Relaxed structures: Nb5WC3N3

In Nb5WC3N3, every W atom was replaced by Ti, Cr, Mo or Ta. Each began in the structure of Nb5WC3N3, and the atoms and the lattice relaxed within its symmetry.

Nb5TiC3N3 (P3m1), spin-polarized, relaxed in PBEsol (VASP):
{"group": "P3m1", "cell": {"a": 2.975, "c": 16.932}, "sites": [["C", "1c", "2/3", "1/3", 0.0026], ["C", "1c", "2/3", "1/3", 0.3366], ["C", "1c", "2/3", "1/3", 0.8302], ["N", "1c", "2/3", "1/3", 0.1695], ["N", "1c", "2/3", "1/3", 0.4995], ["N", "1c", "2/3", "1/3", 0.6619], ["Nb", "1a", 0, 0, 0.0848], ["Nb", "1a", 0, 0, 0.2542], ["Nb", "1a", 0, 0, 0.5797], ["Nb", "1a", 0, 0, 0.7485], ["Nb", "1a", 0, 0, 0.9165], ["Ti", "1a", 0, 0, 0.416]]}

Nb5CrC3N3 (P3m1), relaxed in PBEsol (VASP):
{"group": "P3m1", "cell": {"a": 2.937, "c": 16.842}, "sites": [["C", "1c", "2/3", "1/3", 0.0031], ["C", "1c", "2/3", "1/3", 0.3454], ["C", "1c", "2/3", "1/3", 0.8291], ["Cr", "1a", 0, 0, 0.4171], ["N", "1c", "2/3", "1/3", 0.1728], ["N", "1c", "2/3", "1/3", 0.4925], ["N", "1c", "2/3", "1/3", 0.6588], ["Nb", "1a", 0, 0, 0.086], ["Nb", "1a", 0, 0, 0.2566], ["Nb", "1a", 0, 0, 0.576], ["Nb", "1a", 0, 0, 0.7465], ["Nb", "1a", 0, 0, 0.9161]]}

Nb5MoC3N3 (P3m1), relaxed in r2SCAN (VASP):
{"group": "P3m1", "cell": {"a": 2.98, "c": 17.183}, "sites": [["C", "1c", "2/3", "1/3", 0.002], ["C", "1c", "2/3", "1/3", 0.3392], ["C", "1c", "2/3", "1/3", 0.8306], ["Mo", "1a", 0, 0, 0.4166], ["N", "1c", "2/3", "1/3", 0.1689], ["N", "1c", "2/3", "1/3", 0.4976], ["N", "1c", "2/3", "1/3", 0.6625], ["Nb", "1a", 0, 0, 0.0829], ["Nb", "1a", 0, 0, 0.251], ["Nb", "1a", 0, 0, 0.5821], ["Nb", "1a", 0, 0, 0.7502], ["Nb", "1a", 0, 0, 0.9164]]}

Nb5MoC3N3 (P3m1), relaxed in PBEsol (VASP):
{"group": "P3m1", "cell": {"a": 2.958, "c": 17.077}, "sites": [["C", "1c", "2/3", "1/3", 0.002], ["C", "1c", "2/3", "1/3", 0.3389], ["C", "1c", "2/3", "1/3", 0.8306], ["Mo", "1a", 0, 0, 0.4168], ["N", "1c", "2/3", "1/3", 0.169], ["N", "1c", "2/3", "1/3", 0.4977], ["N", "1c", "2/3", "1/3", 0.6626], ["Nb", "1a", 0, 0, 0.0834], ["Nb", "1a", 0, 0, 0.2511], ["Nb", "1a", 0, 0, 0.5819], ["Nb", "1a", 0, 0, 0.7496], ["Nb", "1a", 0, 0, 0.9163]]}

Nb5TaC3N3 (P3m1), relaxed in r2SCAN (VASP):
{"group": "P3m1", "cell": {"a": 3.002, "c": 17.192}, "sites": [["C", "1c", "2/3", "1/3", 0.0019], ["C", "1c", "2/3", "1/3", 0.3342], ["C", "1c", "2/3", "1/3", 0.8311], ["N", "1c", "2/3", "1/3", 0.1673], ["N", "1c", "2/3", "1/3", 0.5013], ["N", "1c", "2/3", "1/3", 0.664], ["Nb", "1a", 0, 0, 0.0828], ["Nb", "1a", 0, 0, 0.251], ["Nb", "1a", 0, 0, 0.5834], ["Nb", "1a", 0, 0, 0.7507], ["Nb", "1a", 0, 0, 0.9167], ["Ta", "1a", 0, 0, 0.4157]]}

Nb5TaC3N3 (P3m1), relaxed in PBEsol (VASP):
{"group": "P3m1", "cell": {"a": 2.979, "c": 17.1}, "sites": [["C", "1c", "2/3", "1/3", 0.0018], ["C", "1c", "2/3", "1/3", 0.334], ["C", "1c", "2/3", "1/3", 0.8311], ["N", "1c", "2/3", "1/3", 0.1673], ["N", "1c", "2/3", "1/3", 0.5015], ["N", "1c", "2/3", "1/3", 0.6641], ["Nb", "1a", 0, 0, 0.0831], ["Nb", "1a", 0, 0, 0.2507], ["Nb", "1a", 0, 0, 0.5834], ["Nb", "1a", 0, 0, 0.7503], ["Nb", "1a", 0, 0, 0.9166], ["Ta", "1a", 0, 0, 0.4161]]}
